Relaxed structures: Hf3RhCo2Al3

In Hf3RhCo2Al3, every Co atom was replaced by Mn, Fe or Ni. Each began in the structure of Hf3RhCo2Al3, and the atoms and the lattice relaxed within its symmetry.

Hf3RhCo2Al3 (P-62m), relaxed in r2SCAN (our DFT code):
{"group": "P-62m", "cell": {"a": 6.984, "c": 3.355}, "sites": [["Al", "3g", 0, 0.2642, 0.5], ["Co", "2d", "1/3", "2/3", 0.5], ["Hf", "3f", 0, 0.5895, 0], ["Rh", "1a", 0, 0, 0]]}

Hf3RhCo2Al3 (P-62m), relaxed in PBEsol (our DFT code):
{"group": "P-62m", "cell": {"a": 6.937, "c": 3.357}, "sites": [["Al", "3g", 0, 0.2648, 0.5], ["Co", "2d", "1/3", "2/3", 0.5], ["Hf", "3f", 0, 0.5897, 0], ["Rh", "1a", 0, 0, 0]]}

Hf3RhCo2Al3 (P-62m), relaxed in r2SCAN-L (VASP):
{"group": "P-62m", "cell": {"a": 6.982, "c": 3.359}, "sites": [["Al", "3g", 0, 0.2661, 0.5], ["Co", "2d", "1/3", "2/3", 0.5], ["Hf", "3f", 0, 0.5908, 0], ["Rh", "1a", 0, 0, 0]]}

Hf3RhCo2Al3 (P-62m), relaxed in r2SCAN+rVV10 (our DFT code):
{"group": "P-62m", "cell": {"a": 6.968, "c": 3.344}, "sites": [["Al", "3g", 0, 0.2644, 0.5], ["Co", "2d", "1/3", "2/3", 0.5], ["Hf", "3f", 0, 0.5897, 0], ["Rh", "1a", 0, 0, 0]]}

Hf3RhCo2Al3 (P-62m), relaxed in HSE06 (our DFT code) (doubtful: it relaxed to a cell whose proportions differ from the given one's by over 8%):
{"group": "P-62m", "cell": {"a": 7.224, "c": 3.121}, "sites": [["Al", "3g", 0, 0.2736, 0.5], ["Co", "2d", "1/3", "2/3", 0.5], ["Hf", "3f", 0, 0.6006, 0], ["Rh", "1a", 0, 0, 0]]}

Hf3RhMn2Al3 (P-62m), spin-polarized, relaxed in PBEsol (our DFT code):
{"group": "P-62m", "cell": {"a": 6.877, "c": 3.501}, "sites": [["Al", "3g", 0, 0.2601, 0.5], ["Hf", "3f", 0, 0.5897, 0], ["Mn", "2d", "1/3", "2/3", 0.5], ["Rh", "1a", 0, 0, 0]]}

Hf3RhMn2Al3 (P-62m), spin-polarized, relaxed in r2SCAN+rVV10 (our DFT code):
{"group": "P-62m", "cell": {"a": 6.943, "c": 3.593}, "sites": [["Al", "3g", 0, 0.2558, 0.5], ["Hf", "3f", 0, 0.5933, 0], ["Mn", "2d", "1/3", "2/3", 0.5], ["Rh", "1a", 0, 0, 0]]}

Hf3RhFe2Al3 (P-62m), relaxed in PBEsol (our DFT code):
{"group": "P-62m", "cell": {"a": 6.952, "c": 3.34}, "sites": [["Al", "3g", 0, 0.2652, 0.5], ["Fe", "2d", "1/3", "2/3", 0.5], ["Hf", "3f", 0, 0.5898, 0], ["Rh", "1a", 0, 0, 0]]}

Hf3RhFe2Al3 (P-62m), relaxed in r2SCAN+rVV10 (our DFT code):
{"group": "P-62m", "cell": {"a": 7.028, "c": 3.288}, "sites": [["Al", "3g", 0, 0.2665, 0.5], ["Fe", "2d", "1/3", "2/3", 0.5], ["Hf", "3f", 0, 0.5918, 0], ["Rh", "1a", 0, 0, 0]]}

Hf3RhFe2Al3 (P-62m), relaxed in HSE06 (our DFT code):
{"group": "P-62m", "cell": {"a": 7.06, "c": 3.285}, "sites": [["Al", "3g", 0, 0.265, 0.5], ["Fe", "2d", "1/3", "2/3", 0.5], ["Hf", "3f", 0, 0.5911, 0], ["Rh", "1a", 0, 0, 0]]}

Hf3RhNi2Al3 (P-62m), relaxed in PBEsol (our DFT code):
{"group": "P-62m", "cell": {"a": 6.78, "c": 3.567}, "sites": [["Al", "3g", 0, 0.2584, 0.5], ["Hf", "3f", 0, 0.5867, 0], ["Ni", "2d", "1/3", "2/3", 0.5], ["Rh", "1a", 0, 0, 0]]}

Hf3RhNi2Al3 (P-62m), relaxed in r2SCAN-L (VASP):
{"group": "P-62m", "cell": {"a": 6.8, "c": 3.594}, "sites": [["Al", "3g", 0, 0.2588, 0.5], ["Hf", "3f", 0, 0.5865, 0], ["Ni", "2d", "1/3", "2/3", 0.5], ["Rh", "1a", 0, 0, 0]]}

Hf3RhNi2Al3 (P-62m), relaxed in r2SCAN+rVV10 (our DFT code):
{"group": "P-62m", "cell": {"a": 6.788, "c": 3.576}, "sites": [["Al", "3g", 0, 0.2574, 0.5], ["Hf", "3f", 0, 0.5858, 0], ["Ni", "2d", "1/3", "2/3", 0.5], ["Rh", "1a", 0, 0, 0]]}

Hf3RhNi2Al3 (P-62m), relaxed in HSE06 (our DFT code):
{"group": "P-62m", "cell": {"a": 6.876, "c": 3.522}, "sites": [["Al", "3g", 0, 0.2582, 0.5], ["Hf", "3f", 0, 0.5882, 0], ["Ni", "2d", "1/3", "2/3", 0.5], ["Rh", "1a", 0, 0, 0]]}
